Relaxed structures: HfZr2TiO8

One point defect at a time was put into HfZr2TiO8: O vacancy (site 4 of 8); Zr vacancy (site 1 of 2); Li interstitial. The perfect cell has 24 atoms. Its lattice was held, and the atoms relaxed.

HfZr2TiO8 (Pm), relaxed in PBE (VASP):
{"group": "Pm", "cell": {"a": 5.414, "b": 3.464, "c": 7.621, "beta": 104.05}, "sites": [["Hf", "1b", 0.5128, 0.5, 0.7052], ["O", "1a", 0.3249, 0, 0.7313], ["O", "1a", 0.3343, 0, 0.2445], ["O", "1a", 0.8212, 0, 0.748], ["O", "1a", 0.8283, 0, 0.2675], ["O", "1b", 0.1388, 0.5, 0.5194], ["O", "1b", 0.179, 0.5, 0.0038], ["O", "1b", 0.6711, 0.5, 0.4919], ["O", "1b", 0.6913, 0.5, 0.988], ["Ti", "1a", 0.9794, 0, 0.5466], ["Zr", "1a", 0.9894, 0, 0.0414], ["Zr", "1b", 0.5294, 0.5, 0.2125]]}

A neutral O vacancy (site 4 of 8) in HfZr2TiO8 (Pm), 24-atom cell, relaxed in PBE (VASP):
23
Lattice="-5.3718 3.4638 0.6765 -5.3718 -3.4638 0.6765 4.46 0 6.8899" pbc="T T T"
Zr -0.107 0 0.344
O -4.405 -1.73 0.577
O -4.405 1.73 0.577
Zr -5.445 0 0.965
Zr -2.712 -1.747 1.937
Zr -2.712 1.747 1.937
O -1.181 0 2.206
O -3.784 0 2.323
O -6.569 0 2.709
O -9.191 0 2.964
O -2.215 -1.954 3.989
O -2.215 1.954 3.989
Ti -0.522 0 4.148
O -5.082 -1.769 4.496
O -5.082 1.769 4.496
Ti -6.017 0 4.804
O 1.143 0 5.363
Hf -3.287 -1.703 5.668
O -1.691 0 5.73
Hf -3.287 1.703 5.668
O -4.371 0 6.025
O -2.543 -1.806 7.664
O -2.543 1.806 7.664

A neutral Li interstitial in HfZr2TiO8 (Pm), 24-atom cell, spin-polarized, relaxed in PBE (VASP):
25
Lattice="-5.3718 3.4638 0.6765 -5.3718 -3.4638 0.6765 4.46 0 6.8899" pbc="T T T"
Zr -0.098 0 0.299
O -4.474 -1.672 0.62
O -4.474 1.672 0.62
Zr -5.602 0 1.052
Zr -2.723 -1.755 2.038
Zr -2.723 1.755 2.038
O -1.132 0 2.107
O -3.771 0 2.238
O -6.611 0 2.822
O -9.187 0 3.013
O -2.089 -1.591 3.968
O -2.089 1.591 3.968
Ti -0.59 0 4.106
O -4.931 -1.617 4.425
O -4.931 1.617 4.425
Ti -5.815 0 4.882
O 1.128 0 5.21
Hf -3.204 -1.676 5.632
Hf -3.204 1.676 5.632
O -1.706 0 5.911
O -4.271 0 6.188
O -7.011 0 6.448
Li 1.308 0 6.96
O -2.687 -1.877 7.718
O -2.687 1.877 7.718
